Ti6MoWCo4 (I4/mmm)

Ti6MoWCo4 was derived from Ti3WCo2 (P4/mmm) by replacing 50% of the W by Mo in an ordered pattern.

We optimised the atoms and lattice with plane-wave r2SCAN in our DFT code, keeping the symmetry. For comparison we relaxed it with the hybrid HSE06 (our DFT code) and PBEsol (our DFT code).

Computing times, on virtual CPUs of a shared AMD EPYC server
Method | k-points | One run
r2SCAN (our DFT code) | 7×7×7 | 69 s on 1 CPU
PBEsol (our DFT code) | 7×7×7 | 63 s on 1 CPU
SCAN (VASP) | 7×7×7 | not given
MS-B86bl (VASP) | 7×7×7 | not given
HSE06 (our DFT code) | 7×7×7 | 63 s on 12 CPUs
HISS (our DFT code) | 7×7×7 | 76 s on 12 CPUs
One run is the wall time to compute the 12-atom cell from scratch, at fixed geometry with those k-points, plus any analysis of its bands, orbitals and charges, which differs between methods.

The properties listed below are for a state with no moment on Co. HSE06 tends to make a metal's bands too wide and its moments too large, so a GGA is often nearer to measurement. The density of states is a broadened average over interpolated bands, and can be 20% or more from the value at the Fermi level itself.

The crystal is tetragonal (I4/mmm). Its primitive cell in fractional coordinates:
a, b, c = 4.304, 4.304, 9.506 Å; α, β, γ = 103.08°, 103.08°, 90°
Ti 0 0 0
Ti 0.5 0.5 0
Ti 0.1627 0.1627 0.3254
Ti 0.6627 0.6627 0.3254
Ti 0.3373 0.3373 0.6746
Ti 0.8373 0.8373 0.6746
Co 0.0769 0.5769 0.1537
Co 0.5771 0.0771 0.1542
Co 0.4231 0.9231 0.8463
Co 0.9229 0.4229 0.8458
Mo 0.25 0.75 0.5
W 0.75 0.25 0.5

At 0 K, r2SCAN finds no imaginary vibration at the zone centre.

Property | Method and value
Formation energy (eV/atom) | r2SCAN gives −0.201, HSE06 gives −0.078, PBEsol gives −0.292
Volume per atom (Å³) | r2SCAN gives 13.90, HSE06 gives 13.83, PBEsol gives 13.61
Bulk modulus (GPa) | PBEsol gives 191
Density of states within 0.4 eV of E_F (states/eV per atom) | r2SCAN gives 0.88, HSE06 gives 0.57, PBEsol gives 0.94
Shear modulus (GPa) | PBEsol gives 57

It has no band gap in r2SCAN, and the states at the Fermi level are mainly Co d and Ti d. It has none in HSE06 or HISS either. The machine-learned potential SevenNet-0 disagrees on the shear modulus, giving 14 GPa. The force field EAM disagrees on the volume per atom, giving 15.14 Å³.